Monoclinic HfSnTi2O8 from first principles

HfSnTi2O8 was built from HfZrTi2O8 (P2; itself made from TiO2 by substitution) by replacing Zr by Sn.

The DFT code relaxed the cell in PBE, with the DFT code's soft PAW datasets, plane waves to 420 eV, Gaussian smearing of 0.1 eV. That geometry also served for the hybrid HSE06. A copy was also relaxed with the machine-learned potential PET-OMat-S and r2SCAN.

Computing times, on virtual CPUs of a shared Intel Xeon (Granite Rapids) server
Method | k-points | One run
PBE | 7×6×7 | 95 s on 4 CPUs
r2SCAN | 7×6×7 | 1.9 min on 4 CPUs
HSE06 | 4×4×4 | 2.3 min on 8 CPUs
PET-OMat-S | n/a | under 1 s on 1 CPU
One run is the wall time to compute the 12-atom cell from scratch, at fixed geometry with those k-points, plus any analysis of its bands, orbitals and charges, which differs between methods.

Property | Method and value
Band gap (eV) | PBE gives 3.07, HSE06 gives 4.71, r2SCAN gives 3.54
Formation energy (eV/atom) | PBE gives −2.757, r2SCAN gives −3.030
Volume per atom (Å³) | PBE gives 13.01, PET-OMat-S gives 13.02, r2SCAN gives 12.65
Bulk modulus (GPa) | PET-OMat-S gives 171
Harmonic-mean electron mass (m_e) | r2SCAN gives 1.356

In PBE the gap is nearly direct; the valence edge is mainly O p; the conduction edge is mainly Ti d.

At 0 K, PET-OMat-S finds no imaginary vibration in a supercell of 24 atoms.

The crystal is monoclinic, P2 (No. 3), with a = 5.497 Å, b = 5.507 Å, c = 5.827 Å, β = 117.7°. Its sites are O 2e (0.308, 0.741, 0.100), 2e (0.210, 0.991, 0.406), 2e (0.788, 0.258, 0.090), 2e (0.308, 0.510, 0.601); Ti 1d (1/2, 0.745, 1/2), 1c (1/2, 0.504, 0); Sn 1a (0, 0.994, 0); Hf 1b (0, 0.257, 1/2). Hf has 6 O at 2.05 to 2.12 Å; Ti has 6 O at 1.93 to 2.06 Å; Sn has 6 O at 2.06 to 2.09 Å.